Relaxed structures from a DFT study of V on Ge's site in Ge (Fd-3m)

They can include metastable forms, forms that only their symmetry keeps from distorting, and reference structures, such as a clean host or a free molecule. Many lattices were held, and may come from another functional.

A supercell with the defect (63 Ge and 1 V atoms, charge -1, net moment 2 μB), relaxed in r2SCAN:
64
Lattice="0 0 11.3609 0 -11.3609 0 11.3609 0 0" pbc="T T T"
Ge 6.39 -10.651 0.711
V 0.713 -10.649 0.713
Ge 3.554 -7.807 0.691
Ge 9.227 -7.807 0.73
Ge 0.71 -4.97 0.71
Ge 6.391 -4.971 0.711
Ge 3.555 -2.135 0.73
Ge 9.226 -2.134 0.691
Ge 4.962 -9.232 2.129
Ge 10.65 -9.23 2.131
Ge 2.128 -6.399 2.129
Ge 7.804 -6.384 2.128
Ge 4.978 -3.558 2.128
Ge 10.652 -3.542 2.129
Ge 2.132 -0.711 2.132
Ge 7.819 -0.709 2.129
Ge 6.389 -7.814 3.547
Ge 3.546 -4.972 3.547
Ge 9.234 -4.969 3.548
Ge 6.392 -2.127 3.547
Ge 3.555 -10.67 3.556
Ge 9.226 -10.632 3.555
Ge 0.69 -7.807 3.555
Ge 0.729 -2.135 3.555
Ge 2.129 -9.232 4.962
Ge 7.803 -9.234 4.978
Ge 4.968 -6.392 4.969
Ge 10.654 -6.384 4.978
Ge 2.127 -3.558 4.978
Ge 7.812 -3.549 4.969
Ge 4.978 -0.707 4.979
Ge 10.652 -0.709 4.962
Ge 0.71 -10.651 6.391
Ge 6.391 -10.651 6.392
Ge 3.547 -7.814 6.389
Ge 9.234 -7.815 6.393
Ge 0.71 -4.97 6.391
Ge 6.39 -4.971 6.391
Ge 3.546 -2.127 6.393
Ge 9.234 -2.127 6.389
Ge 4.978 -9.234 7.804
Ge 10.653 -9.233 7.82
Ge 2.127 -6.383 7.804
Ge 7.812 -6.393 7.813
Ge 10.654 -3.557 7.804
Ge 4.968 -3.549 7.813
Ge 2.128 -0.709 7.82
Ge 7.804 -0.707 7.804
Ge 9.227 -10.671 9.228
Ge 3.554 -10.632 9.227
Ge 0.73 -7.807 9.227
Ge 6.392 -7.814 9.235
Ge 3.547 -4.969 9.235
Ge 9.234 -4.972 9.235
Ge 0.69 -2.134 9.228
Ge 6.388 -2.127 9.234
Ge 2.131 -9.23 10.65
Ge 7.819 -9.233 10.653
Ge 4.978 -6.383 10.655
Ge 10.653 -6.399 10.653
Ge 7.803 -3.557 10.654
Ge 2.128 -3.542 10.653
Ge 4.962 -0.709 10.653
Ge 10.652 -0.709 10.653

A supercell with the defect (215 Ge and 1 V atoms, charge -1, net moment 2 μB), relaxed in r2SCAN:
216
Lattice="0 0 17.0413 0 -17.0413 0 17.0413 0 0" pbc="T T T"
V 0.711 -16.332 0.709
Ge 6.383 -16.332 0.709
Ge 12.079 -16.332 0.709
Ge 3.557 -13.486 0.689
Ge 9.231 -13.493 0.709
Ge 14.906 -13.486 0.73
Ge 0.711 -10.659 0.709
Ge 6.399 -10.643 0.709
Ge 12.063 -10.643 0.71
Ge 3.55 -7.811 0.709
Ge 9.231 -7.811 0.709
Ge 14.913 -7.811 0.709
Ge 0.711 -4.963 0.709
Ge 6.399 -4.979 0.71
Ge 12.063 -4.979 0.709
Ge 3.557 -2.136 0.73
Ge 9.231 -2.13 0.709
Ge 14.906 -2.136 0.689
Ge 4.958 -14.911 2.13
Ge 10.653 -14.912 2.129
Ge 16.328 -14.908 2.133
Ge 2.129 -12.082 2.13
Ge 7.809 -12.071 2.131
Ge 13.479 -12.059 2.126
Ge 4.969 -9.231 2.131
Ge 10.646 -9.226 2.131
Ge 16.332 -9.233 2.129
Ge 2.128 -6.387 2.129
Ge 7.814 -6.394 2.131
Ge 13.491 -6.389 2.131
Ge 4.981 -3.561 2.126
Ge 10.651 -3.549 2.131
Ge 16.331 -3.538 2.13
Ge 2.132 -0.712 2.133
Ge 7.807 -0.708 2.129
Ge 13.502 -0.709 2.13
Ge 9.231 -16.332 3.549
Ge 6.386 -13.496 3.545
Ge 12.073 -13.492 3.55
Ge 3.547 -10.657 3.545
Ge 9.231 -10.652 3.55
Ge 14.912 -10.653 3.55
Ge 0.711 -7.811 3.549
Ge 6.39 -7.812 3.55
Ge 12.072 -7.811 3.55
Ge 3.551 -4.969 3.55
Ge 9.232 -4.97 3.55
Ge 14.916 -4.966 3.545
Ge 6.39 -2.131 3.55
Ge 12.077 -2.126 3.545
Ge 3.557 -16.353 3.555
Ge 14.906 -16.311 3.555
Ge 0.69 -13.486 3.555
Ge 0.732 -2.136 3.555
Ge 2.129 -14.911 4.959
Ge 7.809 -14.91 4.97
Ge 13.479 -14.915 4.982
Ge 4.968 -12.072 4.969
Ge 10.651 -12.071 4.97
Ge 16.335 -12.059 4.982
Ge 2.13 -9.231 4.97
Ge 7.809 -9.231 4.971
Ge 13.491 -9.23 4.97
Ge 4.969 -6.389 4.97
Ge 10.651 -6.389 4.971
Ge 16.33 -6.389 4.97
Ge 2.125 -3.561 4.982
Ge 7.809 -3.549 4.97
Ge 13.493 -3.547 4.969
Ge 4.981 -0.705 4.982
Ge 10.651 -0.71 4.97
Ge 16.331 -0.709 4.959
Ge 0.711 -16.332 6.382
Ge 6.399 -16.332 6.398
Ge 12.063 -16.332 6.398
Ge 3.547 -13.496 6.385
Ge 9.231 -13.492 6.389
Ge 14.912 -13.492 6.388
Ge 6.389 -10.653 6.388
Ge 12.072 -10.652 6.389
Ge 0.711 -10.643 6.398
Ge 3.551 -7.812 6.389
Ge 9.231 -7.811 6.389
Ge 14.912 -7.811 6.389
Ge 0.711 -4.979 6.398
Ge 6.391 -4.97 6.389
Ge 12.073 -4.969 6.388
Ge 3.551 -2.131 6.388
Ge 9.232 -2.131 6.389
Ge 14.916 -2.126 6.385
Ge 4.969 -14.91 7.81
Ge 10.646 -14.91 7.815
Ge 16.332 -14.912 7.808
Ge 2.13 -12.071 7.81
Ge 7.809 -12.07 7.81
Ge 13.491 -12.071 7.811
Ge 4.97 -9.231 7.81
Ge 10.651 -9.23 7.811
Ge 16.33 -9.226 7.815
Ge 2.13 -6.394 7.815
Ge 7.81 -6.389 7.811
Ge 13.491 -6.389 7.81
Ge 4.969 -3.549 7.811
Ge 10.651 -3.549 7.81
Ge 16.33 -3.549 7.81
Ge 2.128 -0.708 7.808
Ge 7.814 -0.71 7.815
Ge 13.491 -0.71 7.81
Ge 3.55 -16.332 9.23
Ge 9.231 -16.332 9.23
Ge 14.913 -16.332 9.23
Ge 0.711 -13.493 9.23
Ge 6.39 -13.492 9.229
Ge 12.072 -13.492 9.231
Ge 3.551 -10.652 9.229
Ge 9.231 -10.652 9.23
Ge 14.912 -10.652 9.231
Ge 0.711 -7.811 9.23
Ge 6.391 -7.811 9.23
Ge 12.072 -7.811 9.23
Ge 3.551 -4.97 9.231
Ge 9.231 -4.97 9.23
Ge 14.912 -4.97 9.229
Ge 0.711 -2.13 9.23
Ge 6.39 -2.131 9.231
Ge 12.072 -2.131 9.229
Ge 7.814 -14.91 10.647
Ge 2.13 -9.226 10.647
Ge 16.33 -6.394 10.647
Ge 10.646 -0.71 10.647
Ge 2.128 -14.912 10.654
Ge 13.491 -14.91 10.652
Ge 4.969 -12.071 10.652
Ge 10.651 -12.07 10.652
Ge 16.33 -12.071 10.652
Ge 7.81 -9.23 10.652
Ge 13.491 -9.231 10.652
Ge 4.97 -6.389 10.652
Ge 10.651 -6.389 10.652
Ge 2.13 -3.549 10.652
Ge 7.809 -3.549 10.652
Ge 13.491 -3.549 10.652
Ge 4.969 -0.71 10.652
Ge 16.332 -0.708 10.654
Ge 0.711 -16.332 12.078
Ge 6.399 -16.332 12.062
Ge 12.063 -16.332 12.062
Ge 3.551 -13.492 12.072
Ge 9.232 -13.492 12.071
Ge 14.916 -13.496 12.075
Ge 6.391 -10.652 12.071
Ge 12.073 -10.653 12.072
Ge 0.711 -10.643 12.062
Ge 3.551 -7.811 12.071
Ge 9.231 -7.811 12.071
Ge 14.912 -7.812 12.071
Ge 0.711 -4.979 12.062
Ge 6.389 -4.969 12.072
Ge 12.072 -4.97 12.071
Ge 3.547 -2.126 12.075
Ge 9.231 -2.131 12.071
Ge 14.912 -2.131 12.072
Ge 4.981 -14.915 13.48
Ge 10.651 -14.91 13.493
Ge 16.331 -14.911 13.504
Ge 2.125 -12.059 13.48
Ge 7.809 -12.071 13.493
Ge 13.493 -12.072 13.494
Ge 4.969 -9.23 13.493
Ge 10.651 -9.231 13.492
Ge 16.33 -9.231 13.493
Ge 2.13 -6.389 13.493
Ge 7.809 -6.389 13.492
Ge 13.491 -6.389 13.493
Ge 16.335 -3.561 13.48
Ge 4.968 -3.547 13.494
Ge 10.651 -3.549 13.493
Ge 2.129 -0.709 13.504
Ge 7.809 -0.71 13.493
Ge 13.479 -0.705 13.48
Ge 14.906 -16.353 14.905
Ge 3.557 -16.311 14.905
Ge 9.231 -16.332 14.912
Ge 0.732 -13.486 14.905
Ge 6.39 -13.492 14.91
Ge 12.077 -13.496 14.915
Ge 3.551 -10.653 14.91
Ge 9.232 -10.652 14.91
Ge 14.916 -10.657 14.915
Ge 0.711 -7.811 14.912
Ge 6.39 -7.811 14.91
Ge 12.072 -7.812 14.91
Ge 3.547 -4.966 14.915
Ge 9.231 -4.97 14.91
Ge 14.912 -4.969 14.91
Ge 0.69 -2.136 14.905
Ge 6.386 -2.126 14.915
Ge 12.073 -2.131 14.91
Ge 2.132 -14.908 16.329
Ge 7.807 -14.912 16.333
Ge 13.502 -14.911 16.333
Ge 4.981 -12.059 16.337
Ge 10.651 -12.071 16.331
Ge 16.331 -12.082 16.333
Ge 2.128 -9.233 16.333
Ge 7.814 -9.226 16.331
Ge 13.491 -9.231 16.331
Ge 4.969 -6.389 16.331
Ge 10.646 -6.394 16.331
Ge 16.332 -6.387 16.333
Ge 13.479 -3.561 16.337
Ge 2.129 -3.538 16.333
Ge 7.809 -3.549 16.331
Ge 4.958 -0.709 16.333
Ge 10.653 -0.708 16.333
Ge 16.328 -0.712 16.329

A supercell with the defect (63 Ge and 1 V atoms, charge -1, net moment 2 μB), relaxed in HSE06 with r2SCAN's correction to the forces for the k-mesh:
64
Lattice="0 0 11.3504 0 -11.3504 0 11.3504 0 0" pbc="T T T"
V 0.71 -10.642 0.709
Ge 6.385 -10.642 0.709
Ge 3.554 -7.798 0.689
Ge 9.217 -7.798 0.728
Ge 0.71 -4.967 0.709
Ge 6.385 -4.967 0.709
Ge 3.554 -2.135 0.728
Ge 9.217 -2.135 0.689
Ge 4.956 -9.223 2.127
Ge 10.631 -9.213 2.138
Ge 2.126 -6.393 2.127
Ge 7.794 -6.376 2.126
Ge 4.973 -3.554 2.126
Ge 10.642 -3.537 2.127
Ge 2.136 -0.717 2.138
Ge 7.811 -0.707 2.127
Ge 6.384 -7.808 3.543
Ge 3.544 -4.968 3.543
Ge 9.226 -4.965 3.543
Ge 6.387 -2.126 3.543
Ge 3.554 -10.661 3.552
Ge 9.217 -10.622 3.552
Ge 0.691 -7.798 3.552
Ge 0.73 -2.135 3.552
Ge 2.126 -9.223 4.958
Ge 7.794 -9.224 4.975
Ge 4.963 -6.386 4.965
Ge 10.643 -6.376 4.975
Ge 2.124 -3.554 4.975
Ge 7.805 -3.544 4.965
Ge 4.973 -0.706 4.975
Ge 10.642 -0.707 4.958
Ge 0.71 -10.642 6.384
Ge 6.385 -10.642 6.384
Ge 3.544 -7.808 6.382
Ge 9.226 -7.808 6.386
Ge 0.71 -4.967 6.384
Ge 6.385 -4.967 6.384
Ge 3.544 -2.126 6.386
Ge 9.226 -2.126 6.382
Ge 4.973 -9.224 7.796
Ge 10.642 -9.223 7.813
Ge 2.124 -6.376 7.796
Ge 7.805 -6.386 7.806
Ge 10.643 -3.554 7.796
Ge 4.963 -3.544 7.806
Ge 2.126 -0.707 7.813
Ge 7.794 -0.706 7.796
Ge 9.217 -10.661 9.215
Ge 3.554 -10.622 9.215
Ge 0.73 -7.798 9.215
Ge 6.387 -7.808 9.225
Ge 3.544 -4.965 9.225
Ge 9.226 -4.968 9.225
Ge 0.691 -2.135 9.215
Ge 6.384 -2.126 9.225
Ge 2.136 -9.213 10.633
Ge 7.811 -9.223 10.643
Ge 4.973 -6.376 10.645
Ge 10.642 -6.393 10.643
Ge 7.794 -3.554 10.645
Ge 2.126 -3.537 10.643
Ge 4.956 -0.707 10.643
Ge 10.631 -0.717 10.633

A supercell with the defect (63 Ge and 1 V atoms, charge -1, net moment 2 μB), relaxed in PBEsol with r2SCAN's correction to the forces for the k-mesh:
64
Lattice="0 0 11.4023 0 -11.4023 0 11.4023 0 0" pbc="T T T"
V 0.714 -10.691 0.712
Ge 6.415 -10.691 0.712
Ge 3.564 -7.84 0.694
Ge 9.265 -7.84 0.73
Ge 0.714 -4.989 0.712
Ge 6.415 -4.989 0.712
Ge 3.564 -2.139 0.73
Ge 9.265 -2.139 0.694
Ge 4.979 -9.265 2.137
Ge 10.706 -9.281 2.121
Ge 2.136 -6.422 2.137
Ge 7.833 -6.408 2.136
Ge 4.993 -3.568 2.136
Ge 10.69 -3.554 2.137
Ge 2.119 -0.694 2.121
Ge 7.847 -0.71 2.137
Ge 3.564 -10.709 3.562
Ge 9.265 -10.673 3.562
Ge 0.696 -7.84 3.562
Ge 6.413 -7.843 3.559
Ge 3.561 -4.991 3.559
Ge 9.269 -4.988 3.559
Ge 0.732 -2.139 3.562
Ge 6.417 -2.135 3.559
Ge 2.136 -9.265 4.981
Ge 7.833 -9.266 4.995
Ge 4.986 -6.415 4.988
Ge 10.691 -6.408 4.995
Ge 2.134 -3.568 4.995
Ge 7.84 -3.561 4.988
Ge 4.993 -0.709 4.995
Ge 10.69 -0.71 4.981
Ge 0.714 -10.691 6.413
Ge 6.415 -10.691 6.413
Ge 3.561 -7.843 6.411
Ge 9.269 -7.843 6.415
Ge 0.714 -4.989 6.413
Ge 6.415 -4.989 6.413
Ge 3.561 -2.135 6.415
Ge 9.269 -2.135 6.411
Ge 4.993 -9.266 7.835
Ge 10.69 -9.265 7.849
Ge 2.134 -6.408 7.835
Ge 7.84 -6.415 7.842
Ge 4.986 -3.561 7.842
Ge 10.691 -3.568 7.835
Ge 2.136 -0.71 7.849
Ge 7.833 -0.709 7.835
Ge 3.564 -10.673 9.264
Ge 9.265 -10.709 9.264
Ge 0.732 -7.84 9.264
Ge 6.417 -7.843 9.267
Ge 3.561 -4.988 9.267
Ge 9.269 -4.991 9.267
Ge 0.696 -2.139 9.264
Ge 6.413 -2.135 9.267
Ge 2.119 -9.281 10.708
Ge 7.847 -9.265 10.692
Ge 4.993 -6.408 10.693
Ge 10.69 -6.422 10.692
Ge 2.136 -3.554 10.692
Ge 7.833 -3.568 10.693
Ge 4.979 -0.71 10.692
Ge 10.706 -0.694 10.708
